Relaxed structures: CrB

In CrB, every Cr atom was replaced by Fe or Mo. Each began in the structure of CrB, and the atoms and the lattice relaxed within its symmetry.

CrB (Cmcm), relaxed in rSCAN (VASP):
{"group": "Cmcm", "cell": {"a": 2.908, "b": 7.795, "c": 2.899}, "sites": [["B", "4c", 0, 0.4354, 0.75], ["Cr", "4c", 0, 0.1458, 0.75]]}

CrB (Cmcm), relaxed in vdW-DF-C09 (SIESTA):
{"group": "Cmcm", "cell": {"a": 2.9, "b": 7.798, "c": 2.902}, "sites": [["B", "4c", 0, 0.4336, 0.25], ["Cr", "4c", 0, 0.1455, 0.25]]}

FeB (Cmcm), spin-polarized, relaxed in PBEsol (GPAW):
{"group": "Cmcm", "cell": {"a": 2.861, "b": 7.43, "c": 2.95}, "sites": [["B", "4c", 0, 0.429, 0.25], ["Fe", "4c", 0, 0.1417, 0.25]]}

MoB (Cmcm), relaxed in PBEsol (GPAW):
{"group": "Cmcm", "cell": {"a": 3.131, "b": 8.458, "c": 3.069}, "sites": [["B", "4c", 0, 0.44, 0.75], ["Mo", "4c", 0, 0.1448, 0.75]]}

MoB (Cmcm), relaxed in rSCAN (VASP):
{"group": "Cmcm", "cell": {"a": 3.151, "b": 8.503, "c": 3.081}, "sites": [["B", "4c", 0, 0.4407, 0.75], ["Mo", "4c", 0, 0.1447, 0.75]]}

MoB (Cmcm), relaxed in vdW-DF-C09 (SIESTA):
{"group": "Cmcm", "cell": {"a": 3.139, "b": 8.482, "c": 3.081}, "sites": [["B", "4c", 0, 0.4389, 0.75], ["Mo", "4c", 0, 0.1449, 0.75]]}

MoB (Cmcm), held on the lattice of CrB, relaxed in PBEsol (GPAW):
{"group": "Cmcm", "cell": {"a": 2.897, "b": 7.778, "c": 2.897}, "sites": [["B", "4c", 0, 0.4393, 0.75], ["Mo", "4c", 0, 0.147, 0.75]]}
